Relaxed structures: Hf2Zr2S5Se3

One point defect at a time was put into Hf2Zr2S5Se3: Se vacancy (site 3 of 3); S-on-Se antisite (site 3 of 3). The perfect cell has 24 atoms. Its lattice was held, and the atoms relaxed.

Hf2Zr2S5Se3 (Pm), relaxed in r2SCAN+D3(BJ):
{"group": "Pm", "cell": {"a": 6.393, "b": 3.695, "c": 11.987, "beta": 90.03}, "sites": [["Hf", "1a", 0.0002, 0, 0.9995], ["Hf", "1a", 0.0029, 0, 0.5044], ["S", "1a", 0.33, 0, 0.8804], ["S", "1a", 0.6691, 0, 0.1176], ["S", "1b", 0.1631, 0.5, 0.6205], ["S", "1b", 0.1645, 0.5, 0.1175], ["S", "1b", 0.8367, 0.5, 0.8814], ["Se", "1a", 0.3315, 0, 0.3693], ["Se", "1a", 0.6694, 0, 0.6363], ["Se", "1b", 0.8341, 0.5, 0.3707], ["Zr", "1b", 0.4985, 0.5, 0.5034], ["Zr", "1b", 0.5, 0.5, 0.999]]}

Hf2Zr2S5Se3 (Pm), relaxed in rVV10:
{"group": "Pm", "cell": {"a": 6.454, "b": 3.73, "c": 11.972, "beta": 90.0}, "sites": [["Hf", "1a", 0.0003, 0, 0.0006], ["Hf", "1a", 0.003, 0, 0.4949], ["S", "1a", 0.3306, 0, 0.1214], ["S", "1a", 0.6687, 0, 0.8807], ["S", "1b", 0.1633, 0.5, 0.3776], ["S", "1b", 0.1647, 0.5, 0.8807], ["S", "1b", 0.8365, 0.5, 0.1204], ["Se", "1a", 0.3319, 0, 0.6334], ["Se", "1a", 0.6687, 0, 0.3607], ["Se", "1b", 0.8339, 0.5, 0.632], ["Zr", "1b", 0.4986, 0.5, 0.4966], ["Zr", "1b", 0.4999, 0.5, 0.0009]]}

A neutral Se vacancy (site 3 of 3) in Hf2Zr2S5Se3 (Pm), 24-atom cell, spin-polarized, relaxed in r2SCAN+D3(BJ):
23
Lattice="-6.3934 3.6951 0.0017 6.3934 3.6951 -0.0017 0.0031 -3.6951 -11.9873" pbc="T T T"
Hf 0.003 0 -11.979
Zr -3.193 1.849 -11.974
Zr 3.201 1.847 -11.976
S 1.044 -1.853 -10.569
S 4.293 0 -10.56
S 1.044 1.853 -10.569
S -2.106 0 -10.545
Se 2.141 3.695 -7.667
Se 2.103 0 -7.609
S 5.339 1.842 -7.408
S -1.054 1.853 -7.407
Hf 0.064 3.695 -6.14
Hf -0.012 0 -6.01
Zr -3.197 1.833 -6.038
Zr 3.197 1.862 -6.04
Se -2.137 0 -4.397
Se -5.349 1.811 -4.436
Se 1.045 1.885 -4.438
S -1.053 1.855 -1.417
S -4.273 3.695 -1.419
S 2.115 3.695 -1.413
S -1.053 5.535 -1.417
Hf -0.001 0 -0.012

A neutral Se vacancy (site 3 of 3) in Hf2Zr2S5Se3 (Pm), 24-atom cell, spin-polarized, relaxed in rVV10:
23
Lattice="-6.4541 3.7299 -0.0001 6.4541 3.7299 0.0001 -0.0004 -3.7299 -11.9721" pbc="T T T"
Hf 0 0 -11.962
Zr -3.224 1.866 -11.96
Zr 3.23 1.864 -11.96
S 1.052 -1.871 -10.534
S -2.131 0 -10.509
S 4.329 0 -10.522
S 1.052 1.871 -10.534
Se 2.151 3.73 -7.689
Se 2.137 0 -7.631
S -1.072 1.875 -7.419
S 5.382 1.855 -7.419
Hf 0.052 3.73 -6.116
Hf -0.015 0 -6.016
Zr -3.229 1.844 -6.026
Zr 3.225 1.886 -6.026
Se -2.161 0 -4.36
Se -5.396 1.831 -4.399
Se 1.058 1.899 -4.399
S -1.065 1.874 -1.439
S -4.308 3.73 -1.443
S 2.137 3.73 -1.43
S -1.065 5.586 -1.439
Hf 0 0 -0.014

A neutral S-on-Se antisite (site 3 of 3) in Hf2Zr2S5Se3 (Pm), 24-atom cell, relaxed in r2SCAN+D3(BJ):
24
Lattice="-6.3934 3.6951 0.0017 6.3934 3.6951 -0.0017 0.0031 -3.6951 -11.9873" pbc="T T T"
Hf 0.001 0 -11.982
Zr -3.194 1.847 -11.975
Zr 3.2 1.848 -11.976
S 1.046 -1.849 -10.568
S -2.108 0 -10.553
S 4.287 0 -10.557
S 1.046 1.849 -10.568
Se 2.111 0 -7.616
Se 2.12 3.695 -7.605
S -1.039 1.842 -7.429
S 5.355 1.853 -7.431
Hf -0.017 0 -6.037
Zr 3.214 1.836 -6.009
Zr -3.179 1.859 -6.007
Hf -0.033 3.695 -6.026
S -2.114 3.695 -4.591
Se -2.12 0 -4.408
Se -5.333 1.846 -4.427
Se 1.06 1.849 -4.429
S -1.053 1.85 -1.412
S -4.275 3.695 -1.411
S 2.116 3.695 -1.409
S -1.053 5.54 -1.412
Hf 6.392 3.695 -0.001

A neutral S-on-Se antisite (site 3 of 3) in Hf2Zr2S5Se3 (Pm), 24-atom cell, relaxed in rVV10:
24
Lattice="-6.4541 3.7299 -0.0001 6.4541 3.7299 0.0001 -0.0004 -3.7299 -11.9721" pbc="T T T"
Hf -0.003 0 -11.964
Hf 6.452 0 -11.967
Zr -3.227 1.864 -11.96
Zr 3.227 1.866 -11.96
S 1.055 -1.866 -10.532
S -2.134 0 -10.517
S 4.321 0 -10.519
S 1.055 1.866 -10.532
Se 2.134 0 -7.642
Se 2.144 3.73 -7.63
S -1.052 1.859 -7.444
S 5.402 1.871 -7.444
Hf -0.021 0 -6.042
Zr -3.214 1.877 -5.997
Zr 3.24 1.853 -5.997
Hf -0.037 3.73 -6.024
S -2.137 3.73 -4.567
Se -2.142 0 -4.371
Se -5.383 1.864 -4.391
Se 1.071 1.866 -4.391
S -1.065 1.867 -1.43
S -4.313 3.73 -1.43
S 2.139 3.73 -1.425
S -1.065 5.592 -1.43
